Relaxed structures: TiCrCo4

One point defect at a time was put into TiCrCo4: Co-on-Ti antisite; Ti-on-Co antisite. The perfect cell has 24 atoms. Its lattice was held, and the atoms relaxed.

A neutral Co-on-Ti antisite in TiCrCo4 (F-43m), 24-atom cell, spin-polarized, relaxed in PBE (VASP):
{"group": "P-43m", "cell": {"a": 6.616}, "sites": [["Co", "1a", 0, 0, 0], ["Co", "4e", 0.3752, 0.3752, 0.6248], ["Co", "12i", 0.1235, 0.1235, 0.6266], ["Cr", "4e", 0.2428, 0.2428, 0.2428], ["Ti", "3c", 0, 0.5, 0.5]]}

A neutral Ti-on-Co antisite in TiCrCo4 (F-43m), 24-atom cell, spin-polarized, relaxed in PBE (VASP):
{"group": "R3m", "cell": {"a": 9.357, "c": 11.459}, "sites": [["Co", "9b", 0.0846, 0.1692, 0.5433], ["Co", "9b", 0.1681, 0.3362, 0.7091], ["Co", "9b", 0.1696, 0.0848, 0.2086], ["Co", "18c", 0.0007, 0.2493, 0.8744], ["Cr", "3a", 0, 0, 0.751], ["Cr", "9b", 0.0039, 0.5019, 0.7498], ["Ti", "3a", 0, 0, 0.3767], ["Ti", "3a", 0, 0, 0.999], ["Ti", "9b", 0.1727, 0.3453, 0.3315]]}
